Relaxed structures: KNa4Cl5

In KNa4Cl5, every K atom was replaced by Ag, Cs or Tl. Each began in the structure of KNa4Cl5, and the atoms and the lattice relaxed within its symmetry.

KNa4Cl5 (Immm), relaxed in LDA (VASP):
{"group": "Immm", "cell": {"a": 3.928, "b": 5.664, "c": 19.817}, "sites": [["Cl", "2d", 0, 0.5, 0], ["Cl", "4j", 0, 0.5, 0.1985], ["Cl", "4j", 0, 0.5, 0.3883], ["K", "2a", 0, 0, 0], ["Na", "4i", 0, 0, 0.2052], ["Na", "4i", 0, 0, 0.3973]]}

KNa4Cl5 (Immm), relaxed in vdW-DF-cx (SIESTA):
{"group": "Immm", "cell": {"a": 4.083, "b": 5.866, "c": 20.595}, "sites": [["Cl", "2d", 0, 0.5, 0], ["Cl", "4j", 0, 0.5, 0.1988], ["Cl", "4j", 0, 0.5, 0.3891], ["K", "2a", 0, 0, 0], ["Na", "4i", 0, 0, 0.2048], ["Na", "4i", 0, 0, 0.3971]]}

AgNa4Cl5 (Immm), relaxed in HSE06 (our DFT code):
{"group": "Immm", "cell": {"a": 3.999, "b": 5.639, "c": 19.909}, "sites": [["Ag", "2a", 0, 0, 0], ["Cl", "2d", 0, 0.5, 0], ["Cl", "4j", 0, 0.5, 0.1999], ["Cl", "4j", 0, 0.5, 0.4007], ["Na", "4i", 0, 0, 0.1999], ["Na", "4i", 0, 0, 0.401]]}

AgNa4Cl5 (Immm), relaxed in r2SCAN (our DFT code):
{"group": "Immm", "cell": {"a": 3.965, "b": 5.59, "c": 19.744}, "sites": [["Ag", "2a", 0, 0, 0], ["Cl", "2d", 0, 0.5, 0], ["Cl", "4j", 0, 0.5, 0.1998], ["Cl", "4j", 0, 0.5, 0.4007], ["Na", "4i", 0, 0, 0.1999], ["Na", "4i", 0, 0, 0.401]]}

AgNa4Cl5 (Immm), relaxed in LDA (VASP):
{"group": "Immm", "cell": {"a": 3.868, "b": 5.438, "c": 19.123}, "sites": [["Ag", "2a", 0, 0, 0], ["Cl", "2d", 0, 0.5, 0], ["Cl", "4j", 0, 0.5, 0.2001], ["Cl", "4j", 0, 0.5, 0.4026], ["Na", "4i", 0, 0, 0.1991], ["Na", "4i", 0, 0, 0.4011]]}

CsNa4Cl5 (Immm), unstable to distortion according to a learned potential, relaxed in HSE06 (our DFT code):
{"group": "Immm", "cell": {"a": 4.097, "b": 6.328, "c": 21.183}, "sites": [["Cl", "2d", 0, 0.5, 0], ["Cl", "4j", 0, 0.5, 0.1966], ["Cl", "4j", 0, 0.5, 0.3757], ["Cs", "2a", 0, 0, 0], ["Na", "4i", 0, 0, 0.2098], ["Na", "4i", 0, 0, 0.3919]]}

CsNa4Cl5 (Immm), unstable to distortion according to a learned potential, relaxed in PBEsol (our DFT code):
{"group": "Immm", "cell": {"a": 4.056, "b": 6.22, "c": 20.945}, "sites": [["Cl", "2d", 0, 0.5, 0], ["Cl", "4j", 0, 0.5, 0.1967], ["Cl", "4j", 0, 0.5, 0.3766], ["Cs", "2a", 0, 0, 0], ["Na", "4i", 0, 0, 0.2099], ["Na", "4i", 0, 0, 0.3929]]}

CsNa4Cl5 (Immm), unstable to distortion according to a learned potential, relaxed in LDA (VASP):
{"group": "Immm", "cell": {"a": 3.947, "b": 6.085, "c": 20.482}, "sites": [["Cl", "2d", 0, 0.5, 0], ["Cl", "4j", 0, 0.5, 0.196], ["Cl", "4j", 0, 0.5, 0.3754], ["Cs", "2a", 0, 0, 0], ["Na", "4i", 0, 0, 0.2113], ["Na", "4i", 0, 0, 0.3939]]}

TlNa4Cl5 (Immm), relaxed in HSE06 (our DFT code):
{"group": "Immm", "cell": {"a": 4.066, "b": 5.988, "c": 20.826}, "sites": [["Cl", "2d", 0, 0.5, 0], ["Cl", "4j", 0, 0.5, 0.1982], ["Cl", "4j", 0, 0.5, 0.3834], ["Na", "4i", 0, 0, 0.2067], ["Na", "4i", 0, 0, 0.3949], ["Tl", "2a", 0, 0, 0]]}

TlNa4Cl5 (Immm), relaxed in PBEsol (our DFT code):
{"group": "Immm", "cell": {"a": 4.018, "b": 5.892, "c": 20.552}, "sites": [["Cl", "2d", 0, 0.5, 0], ["Cl", "4j", 0, 0.5, 0.1981], ["Cl", "4j", 0, 0.5, 0.3847], ["Na", "4i", 0, 0, 0.2066], ["Na", "4i", 0, 0, 0.3963], ["Tl", "2a", 0, 0, 0]]}

TlNa4Cl5 (Immm), relaxed in r2SCAN (our DFT code):
{"group": "Immm", "cell": {"a": 4.023, "b": 5.933, "c": 20.702}, "sites": [["Cl", "2d", 0, 0.5, 0], ["Cl", "4j", 0, 0.5, 0.1981], ["Cl", "4j", 0, 0.5, 0.3833], ["Na", "4i", 0, 0, 0.2072], ["Na", "4i", 0, 0, 0.3957], ["Tl", "2a", 0, 0, 0]]}

TlNa4Cl5 (Immm), relaxed in LDA (VASP):
{"group": "Immm", "cell": {"a": 3.913, "b": 5.757, "c": 20.101}, "sites": [["Cl", "2d", 0, 0.5, 0], ["Cl", "4j", 0, 0.5, 0.1976], ["Cl", "4j", 0, 0.5, 0.3837], ["Na", "4i", 0, 0, 0.2076], ["Na", "4i", 0, 0, 0.3969], ["Tl", "2a", 0, 0, 0]]}

TlNa4Cl5 (Immm), relaxed in vdW-DF-cx (SIESTA):
{"group": "Immm", "cell": {"a": 4.075, "b": 5.949, "c": 20.804}, "sites": [["Cl", "2d", 0, 0.5, 0], ["Cl", "4j", 0, 0.5, 0.1979], ["Cl", "4j", 0, 0.5, 0.385], ["Na", "4i", 0, 0, 0.2067], ["Na", "4i", 0, 0, 0.397], ["Tl", "2a", 0, 0, 0]]}

AgNa4Cl5 (Immm), held on the lattice of KNa4Cl5, relaxed in HSE06 (our DFT code):
{"group": "Immm", "cell": {"a": 4.069, "b": 5.879, "c": 20.539}, "sites": [["Ag", "2a", 0, 0, 0], ["Cl", "2d", 0, 0.5, 0], ["Cl", "4j", 0, 0.5, 0.2], ["Cl", "4j", 0, 0.5, 0.4026], ["Na", "4i", 0, 0, 0.1996], ["Na", "4i", 0, 0, 0.4019]]}

AgNa4Cl5 (Immm), held on the lattice of KNa4Cl5, relaxed in PBEsol (our DFT code):
{"group": "Immm", "cell": {"a": 4.029, "b": 5.806, "c": 20.318}, "sites": [["Ag", "2a", 0, 0, 0], ["Cl", "2d", 0, 0.5, 0], ["Cl", "4j", 0, 0.5, 0.2002], ["Cl", "4j", 0, 0.5, 0.4061], ["Na", "4i", 0, 0, 0.1984], ["Na", "4i", 0, 0, 0.403]]}

AgNa4Cl5 (Immm), held on the lattice of KNa4Cl5, relaxed in r2SCAN (our DFT code):
{"group": "Immm", "cell": {"a": 4.036, "b": 5.829, "c": 20.394}, "sites": [["Ag", "2a", 0, 0, 0], ["Cl", "2d", 0, 0.5, 0], ["Cl", "4j", 0, 0.5, 0.1999], ["Cl", "4j", 0, 0.5, 0.4028], ["Na", "4i", 0, 0, 0.1994], ["Na", "4i", 0, 0, 0.4019]]}

AgNa4Cl5 (Immm), held on the lattice of KNa4Cl5, relaxed in LDA (VASP):
{"group": "Immm", "cell": {"a": 3.928, "b": 5.664, "c": 19.818}, "sites": [["Ag", "2a", 0, 0, 0], ["Cl", "2d", 0, 0.5, 0], ["Cl", "4j", 0, 0.5, 0.2002], ["Cl", "4j", 0, 0.5, 0.4053], ["Na", "4i", 0, 0, 0.1985], ["Na", "4i", 0, 0, 0.4023]]}
